Crystal record: ZrSn2Se6 (C2/m)

The starting structure is that of SnSe2 (P-3m1), with 1/3 of the Sn replaced by Zr in one ordered arrangement.

How was it computed?
PBE+D3(BJ): plane-wave DFT (VASP), gave the structure

Computing times, on virtual CPUs of a shared server
Method | k-points | One run
PBE+D3(BJ) (VASP) | 9×6×9 | 4.2 min on 6 CPUs
One run is the wall time to compute the 9-atom cell from scratch, at fixed geometry with those k-points, plus any analysis of its bands, orbitals and charges, which differs between methods.

The density of states is a broadened average over interpolated bands, and can be 20% or more from the value at the Fermi level itself.

Where are the atoms?
{"space_group": "C2/m (No. 12)", "abc_angstrom": [19.993, 3.802, 6.007], "angles": [90, 91.87, 90], "sites": [["Se", "4i", 0.1084, 0, 0.7354], ["Se", "4i", 0.5548, 0, 0.2662], ["Se", "4i", 0.2232, 0, 0.2656], ["Zr", "2a", 0, 0, 0], ["Sn", "4i", 0.3338, 0, 0.0014]]}

What does the calculation predict?
Method | Formation energy (eV/atom) | Volume per atom (Å³) | Density of states at E_F (states/eV per atom)
PBE+D3(BJ) | −0.647 | 25.36 | 0.14

It has no band gap in PBE+D3(BJ), and the states at the Fermi level are mainly Se p.